Relaxed structures: Ag3SbS3

In Ag3SbS3, one S atom in 12 was replaced by N or Cl. All runs used one cell of 28 atoms, in which the atoms and the lattice relaxed.

Ag3SbS3 (R3c), relaxed in PBEsol (VASP):
{"group": "R3c", "cell": {"a": 10.635, "c": 9.117}, "sites": [["Ag", "18b", 0.085, 0.385, 0.9692], ["S", "18b", 0.1029, 0.2292, 0.6284], ["Sb", "6a", 0, 0, 0.4814]]}

Ag3SbS3 (R3c), relaxed in LDA (SIESTA):
{"group": "R3c", "cell": {"a": 10.619, "c": 8.775}, "sites": [["Ag", "18b", 0.0892, 0.3858, 0.9693], ["S", "18b", 0.0952, 0.2286, 0.6315], ["Sb", "6a", 0, 0, 0.4719]]}

N substituting for S in Ag3SbS3 (R3c), 1 in 12, relaxed in PBEsol (VASP):
28
Lattice="5.2587 -2.9698 6.0638 -5.2613 -3.0825 6.0099 -0.0967 -6.0513 -6.0361" pbc="T T T"
Sb 0.037 -6.054 -1.691
S -1.709 -7.32 -0.43
S 1.899 -7.067 -0.375
S -0.167 -3.937 -0.333
Ag -2.789 -5.859 1.178
Ag 1.082 -8.615 1.273
Ag 1.571 -3.673 1.335
Ag -2.521 -8.62 2.61
S -3.392 -3.966 2.565
Ag -0.912 -2.686 2.74
S -0.237 -9.957 2.756
Ag 3.627 -6.68 2.832
S 3.442 -4.094 2.797
Sb -0.034 -5.869 2.911
N -0.105 -4.168 4.02
Ag -4.246 -5.596 4.137
S -1.948 -6.932 4.207
Ag 1.619 -9.738 4.29
S 1.722 -7.108 4.254
Ag 1.739 -3.117 4.423
Ag -1.63 -4.062 5.464
Ag -1.258 -8.604 5.785
Ag 2.735 -5.603 5.832
S -3.364 -4.148 7.092
S 0.114 -9.999 7.189
Sb -0.113 -5.989 7.399
S 3.517 -3.925 7.366
Sb 0.031 -6.065 11.885

N substituting for S in Ag3SbS3 (R3c), 1 in 12, relaxed in LDA (SIESTA):
28
Lattice="5.2451 -2.9326 5.8679 -5.2567 -3.0768 5.8075 -0.1197 -6.0228 -5.8442" pbc="T T T"
Sb 0.03 -6.056 -1.717
S -1.673 -7.354 -0.365
S 1.923 -7.021 -0.371
S -0.213 -3.938 -0.307
Ag -2.758 -5.726 1.092
Ag 0.994 -8.498 1.294
Ag 1.625 -3.704 1.254
Ag -2.597 -8.514 2.484
S -3.359 -3.848 2.509
Ag -0.845 -2.643 2.623
S -0.351 -9.878 2.733
Ag 3.552 -6.748 2.715
S 3.499 -4.133 2.724
Sb -0.036 -5.857 2.769
Ag -4.353 -5.581 3.91
N -0.054 -4.142 3.894
Ag 1.661 -9.796 4.1
S -2.022 -6.811 4.085
S 1.667 -7.154 4.173
Ag 1.805 -3.154 4.314
Ag -1.661 -4.041 5.252
Ag -1.361 -8.472 5.699
Ag 2.725 -5.599 5.695
S 0.155 -9.91 6.95
S -3.42 -4.17 6.865
Sb -0.122 -5.891 7.084
S 3.465 -3.806 7.148
Sb -0.002 -5.992 11.395
